Computed properties of TaTi5C3 (P31m)

TaTi5C3 was derived from Nb2C (P-3m1) by replacing 83.3% of the Nb by Ti in an ordered pattern, then replacing Nb by Ta.

Our DFT code relaxed the cell in r2SCAN, with our DFT code's soft PAW datasets, plane waves to 500 eV, Gaussian smearing of 0.1 eV. A copy was also relaxed with the hybrid HSE06 (our DFT code), PBEsol (our DFT code) and the machine-learned potential PET-OMAD-S.

Computing times, on virtual CPUs of a shared AMD EPYC server
Method | k-points | One run
r2SCAN (our DFT code) | 7×7×7 | 55 s on 1 CPU
r2SCAN (VASP) | 7×7×7 | not given
PBEsol (our DFT code) | 7×7×7 | 33 s on 1 CPU
TPSS (VASP) | 7×7×7 | not given
HSEsol (our DFT code) | 7×7×7 | 2.7 min on 6 CPUs
HSE06 (our DFT code) | 7×7×7 | 2.3 min on 6 CPUs
PET-OMAD-S | n/a | under 1 s on 1 CPU
One run is the wall time to compute the 9-atom cell from scratch, at fixed geometry with those k-points, plus any analysis of its bands, orbitals and charges, which differs between methods.

The formation energy's elemental references include diamond-cubic C. HSE06 tends to make a metal's bands too wide and its moments too large, so a GGA is often nearer to measurement. The density of states is a broadened average over interpolated bands, and can be 20% or more from the value at the Fermi level itself.

The crystal is trigonal, P31m (No. 157), with a = 5.305 Å, c = 4.904 Å. Its sites are C 3c (0, 0.6680, 0.999); Ti 2b (1/3, 2/3, 0.237), 3c (0, 0.3311, 0.759); Ta 1a (0, 0, 0.253).

Property | r2SCAN | HSE06 | PBEsol | PET-OMAD-S
Formation energy (eV/atom) | −0.741 | −0.751 | −0.664 | −0.714
Volume per atom (Å³) | 13.28 | 13.14 | 12.95 | 13.05
Bulk modulus (GPa) | n/a | n/a | n/a | 147
Density of states at E_F (states/eV per atom) | 0.84 | 0.59 | 0.89 | n/a
Highest phonon at Γ (cm⁻¹) | 667 | 685 | 677 | 681

It has no band gap in r2SCAN, and the states at the Fermi level are mainly Ti d. It has none in HSEsol or HSE06 either. The tight-binding model GFN1-xTB disagrees on the bulk modulus, giving 207 GPa.

At 0 K, r2SCAN finds no imaginary vibration at the zone centre, though PBEsol finds almost no stiffness against one strain.